Computed properties of W7Ni6 (R-3m)

The starting structure is a calculated one from the Open Quantum Materials Database.

Structure relaxed by r2SCAN in our DFT code. Also run on that structure: the hybrid HSE06 (our DFT code). Relaxed separately: PBEsol (our DFT code).

Computing times, on virtual CPUs of a shared AMD EPYC server
Method | k-points | One run
r2SCAN (our DFT code) | 8×8×8 | 2 min on 1 CPU
r2SCAN (VASP) | 8×8×8 | not given
PBEsol (our DFT code) | 8×8×8 | 74 s on 1 CPU
r2SCAN+rVV10 (our DFT code) | 8×8×8 | 74 s on 1 CPU
HSE06 (our DFT code) | 8×8×8 | 2 min on 16 CPUs
One run is the wall time to compute the 13-atom cell from scratch, at fixed geometry with those k-points, plus any analysis of its bands, orbitals and charges, which differs between methods.

The properties listed below are for a state with no moment on Ni. HSE06 tends to make a metal's bands too wide and its moments too large, so a GGA is often nearer to measurement. The density of states is a broadened average over interpolated bands, and can be 20% or more from the value at the Fermi level itself.

The crystal is trigonal (R-3m). Its primitive cell in extended XYZ format, in Å:
13
Lattice="-4.7553 0 0 2.3776 -4.1182 0 2.3776 1.3727 8.7458" pbc="T T T"
Ni 1.176 -3.424 2.053
Ni -1.176 0.679 6.692
Ni 0 -1.388 2.053
Ni 0 -1.358 6.692
Ni -1.176 -3.424 2.053
Ni 1.176 0.679 6.692
W 0 0 0
W 0 0 4.263
W 0 -2.745 4.483
W -2.378 -1.373 0.381
W 2.378 -1.373 8.365
W -2.378 -1.373 3.133
W 2.378 -1.373 5.613

Property | Method and value
Formation energy (eV/atom) | r2SCAN gives 0.031, PBEsol gives −0.030
Volume per atom (Å³) | r2SCAN gives 13.17, PBEsol gives 13.04
Bulk modulus (GPa) | PBEsol gives 300
Density of states within 0.4 eV of E_F (states/eV per atom) | r2SCAN gives 0.92, HSE06 gives 0.67, PBEsol gives 0.96
Shear modulus (GPa) | PBEsol gives 88
Debye temperature from elasticity (K) | PBEsol gives 334

It has no band gap in r2SCAN, and the states at the Fermi level are mainly W d and Ni d. It has none in HSE06 either. The force field MEAM disagrees on the shear modulus, giving 1066 GPa.

At 0 K, PBEsol finds no imaginary vibration at the zone centre. In r2SCAN it is unstable against its elements.